Relaxed structures: Y2AgGe2

In Y2AgGe2, one Ge atom in 12 was replaced by Al or Si. All runs used one cell of 30 atoms, in which the atoms and the lattice relaxed.

Y2AgGe2 (P4/mbm), relaxed in r2SCAN:
{"group": "P4/mbm", "cell": {"a": 7.125, "c": 4.272}, "sites": [["Ag", "2b", 0, 0, 0.5], ["Ge", "4h", 0.1253, 0.3747, 0.5], ["Y", "4g", 0.1764, 0.6764, 0]]}

Y2AgGe2 (P4/mbm), relaxed in PBEsol:
{"group": "P4/mbm", "cell": {"a": 7.024, "c": 4.244}, "sites": [["Ag", "2b", 0, 0, 0.5], ["Ge", "4h", 0.127, 0.373, 0.5], ["Y", "4g", 0.1753, 0.6753, 0]]}

Al substituting for Ge in Y2AgGe2 (P4/mbm), 1 in 12, relaxed in r2SCAN:
{"group": "Amm2", "cell": {"a": 12.824, "b": 10.085, "c": 10.117}, "sites": [["Ag", "4d", 0, 0.2435, 0.7541], ["Ag", "8f", 0.3373, 0.2496, 0.2495], ["Al", "2a", 0, 0, 0.8724], ["Ge", "2a", 0, 0, 0.1227], ["Ge", "4c", 0.3334, 0, 0.1251], ["Ge", "4c", 0.3336, 0, 0.8757], ["Ge", "4d", 0, 0.1254, 0.5034], ["Ge", "8f", 0.334, 0.1248, 0.4983], ["Y", "2b", 0.5, 0, 0.3227], ["Y", "2b", 0.5, 0, 0.6765], ["Y", "4c", 0.1647, 0, 0.3236], ["Y", "4c", 0.1709, 0, 0.6736], ["Y", "4e", 0.5, 0.1767, 0.9996], ["Y", "8f", 0.1678, 0.1772, 0.001]]}

Al substituting for Ge in Y2AgGe2 (P4/mbm), 1 in 12, relaxed in PBEsol:
{"group": "Amm2", "cell": {"a": 12.767, "b": 9.924, "c": 9.96}, "sites": [["Ag", "4d", 0, 0.2468, 0.7529], ["Ag", "8f", 0.3364, 0.2498, 0.2495], ["Al", "2a", 0, 0, 0.8696], ["Ge", "2a", 0, 0, 0.1258], ["Ge", "4c", 0.3337, 0, 0.1272], ["Ge", "4c", 0.3337, 0, 0.8736], ["Ge", "4d", 0, 0.128, 0.5033], ["Ge", "8f", 0.3343, 0.1269, 0.4984], ["Y", "2b", 0.5, 0, 0.3241], ["Y", "2b", 0.5, 0, 0.6753], ["Y", "4c", 0.1655, 0, 0.3251], ["Y", "4c", 0.1712, 0, 0.6721], ["Y", "4e", 0.5, 0.1755, 0.9997], ["Y", "8f", 0.1684, 0.1757, 0.0013]]}

Si substituting for Ge in Y2AgGe2 (P4/mbm), 1 in 12, relaxed in r2SCAN:
{"group": "Amm2", "cell": {"a": 12.816, "b": 10.063, "c": 10.057}, "sites": [["Ag", "4d", 0, 0.2439, 0.7522], ["Ag", "8f", 0.3331, 0.25, 0.2498], ["Ge", "2a", 0, 0, 0.1224], ["Ge", "4c", 0.3332, 0, 0.1253], ["Ge", "4c", 0.3334, 0, 0.8746], ["Ge", "4d", 0, 0.1252, 0.4999], ["Ge", "8f", 0.333, 0.1253, 0.4998], ["Si", "2a", 0, 0, 0.8773], ["Y", "2b", 0.5, 0, 0.3236], ["Y", "2b", 0.5, 0, 0.6761], ["Y", "4c", 0.1658, 0, 0.3232], ["Y", "4c", 0.1661, 0, 0.6771], ["Y", "4e", 0.5, 0.1764, 0.9999], ["Y", "8f", 0.1662, 0.1761, 0.9994]]}

Si substituting for Ge in Y2AgGe2 (P4/mbm), 1 in 12, relaxed in PBEsol:
{"group": "Amm2", "cell": {"a": 12.731, "b": 9.919, "c": 9.914}, "sites": [["Ag", "4d", 0, 0.2446, 0.752], ["Ag", "8f", 0.3332, 0.25, 0.2498], ["Ge", "2a", 0, 0, 0.1244], ["Ge", "4c", 0.3332, 0, 0.1271], ["Ge", "4c", 0.3334, 0, 0.8728], ["Ge", "4d", 0, 0.127, 0.4999], ["Ge", "8f", 0.333, 0.1271, 0.4998], ["Si", "2a", 0, 0, 0.8754], ["Y", "2b", 0.5, 0, 0.3247], ["Y", "2b", 0.5, 0, 0.675], ["Y", "4c", 0.1658, 0, 0.3242], ["Y", "4c", 0.166, 0, 0.6761], ["Y", "4e", 0.5, 0.1753, 0.9999], ["Y", "8f", 0.1662, 0.175, 0.9994]]}
